Relaxed structures: AlOCl

Sheets with different numbers of (001) layers were taken from layered AlOCl, stacked as in the bulk. Each sheet stands free in vacuum, and its atoms and in-plane lattice relaxed.

AlOCl (Pmmn), relaxed in PBE+D3(BJ) (Quantum ESPRESSO):
{"group": "Pmmn", "origin": 2, "cell": {"a": 3.154, "b": 3.642, "c": 7.848}, "sites": [["Al", "2b", 0.25, 0.75, 0.894], ["Cl", "2a", 0.25, 0.25, 0.3199], ["O", "2a", 0.25, 0.25, 0.9499]]}

AlOCl (Pmmn), relaxed in LDA (CP2K):
{"group": "Pmmn", "origin": 2, "cell": {"a": 3.108, "b": 3.598, "c": 7.605}, "sites": [["Al", "2b", 0.25, 0.75, 0.8923], ["Cl", "2a", 0.25, 0.25, 0.3261], ["O", "2a", 0.25, 0.25, 0.9494]]}

A sheet of AlOCl (Pmmn), 1 layer, relaxed in r2SCAN+D3(BJ) (VASP):
6
Lattice="3.6103 0 0 0 3.1342 0 0 0 18.0135" pbc="T T F"
Cl 1.805 1.567 6.514
Al 1.805 0 8.185
O 0 0 8.621
O 1.805 1.567 9.393
Al 0 1.567 9.829
Cl 0 0 11.5

A sheet of AlOCl (Pmmn), 1 layer, relaxed in LDA (CP2K):
6
Lattice="3.5961 0 0 0 3.1055 0 0 0 18.0135" pbc="T T F"
Cl 1.798 1.553 6.527
Al 1.798 0 8.187
O 0 0 8.62
O 1.798 1.553 9.393
Al 0 1.553 9.826
Cl 0 0 11.486

A sheet of AlOCl (Pmmn), 2 layers, relaxed in r2SCAN+D3(BJ) (VASP):
12
Lattice="3.6102 0 0 0 3.134 0 0 0 25.8381" pbc="T T F"
Cl 1.805 1.567 6.542
Al 1.805 0 8.213
O 0 0 8.648
O 1.805 1.567 9.421
Al 0 1.567 9.856
Cl 0 0 11.524
Cl 1.805 1.567 14.314
Al 1.805 0 15.982
O 0 0 16.417
O 1.805 1.567 17.19
Al 0 1.567 17.625
Cl 0 0 19.296

A sheet of AlOCl (Pmmn), 2 layers, relaxed in LDA (CP2K):
12
Lattice="3.5965 0 0 0 3.1063 0 0 0 25.8381" pbc="T T F"
Cl 1.798 1.553 6.63
Al 1.798 0 8.29
O 0 0 8.723
O 1.798 1.553 9.495
Al 0 1.553 9.929
Cl 0 0 11.59
Cl 1.798 1.553 14.248
Al 1.798 0 15.909
O 0 0 16.343
O 1.798 1.553 17.115
Al 0 1.553 17.548
Cl 0 0 19.208

A sheet of AlOCl (Pmmn), 3 layers, relaxed in r2SCAN+D3(BJ) (VASP):
18
Lattice="3.6098 0 0 0 3.1337 0 0 0 33.6627" pbc="T T F"
Cl 1.805 1.567 6.552
Al 1.805 0 8.223
O 0 0 8.658
O 1.805 1.567 9.431
Al 0 1.567 9.867
Cl 0 0 11.536
Cl 1.805 1.567 14.342
Al 1.805 0 16.01
O 0 0 16.444
O 1.805 1.567 17.218
Al 0 1.567 17.653
Cl 0 0 19.321
Cl 1.805 1.567 22.127
Al 1.805 0 23.795
O 0 0 24.231
O 1.805 1.567 25.004
Al 0 1.567 25.44
Cl 0 0 27.111

A sheet of AlOCl (Pmmn), 3 layers, relaxed in PBE+D3(BJ) (Quantum ESPRESSO):
18
Lattice="3.6434 0 0 0 3.1546 0 0 0 33.6627" pbc="T T F"
Cl 1.822 1.577 6.503
Al 1.822 0 8.185
O 0 0 8.625
O 1.822 1.577 9.41
Al 0 1.577 9.85
Cl 0 0 11.528
Cl 1.822 1.577 14.322
Al 1.822 0 16
O 0 0 16.438
O 1.822 1.577 17.225
Al 0 1.577 17.662
Cl 0 0 19.34
Cl 1.822 1.577 22.135
Al 1.822 0 23.813
O 0 0 24.252
O 1.822 1.577 25.037
Al 0 1.577 25.477
Cl 0 0 27.16

A sheet of AlOCl (Pmmn), 3 layers, relaxed in LDA (CP2K):
18
Lattice="3.597 0 0 0 3.1069 0 0 0 33.6627" pbc="T T F"
Cl 1.799 1.553 6.74
Al 1.799 0 8.4
O 0 0 8.833
O 1.799 1.553 9.605
Al 0 1.553 10.039
Cl 0 0 11.699
Cl 1.799 1.553 14.351
Al 1.799 0 16.012
O 0 0 16.445
O 1.799 1.553 17.217
Al 0 1.553 17.651
Cl 0 0 19.311
Cl 1.799 1.553 21.963
Al 1.799 0 23.624
O 0 0 24.057
O 1.799 1.553 24.829
Al 0 1.553 25.263
Cl 0 0 26.922
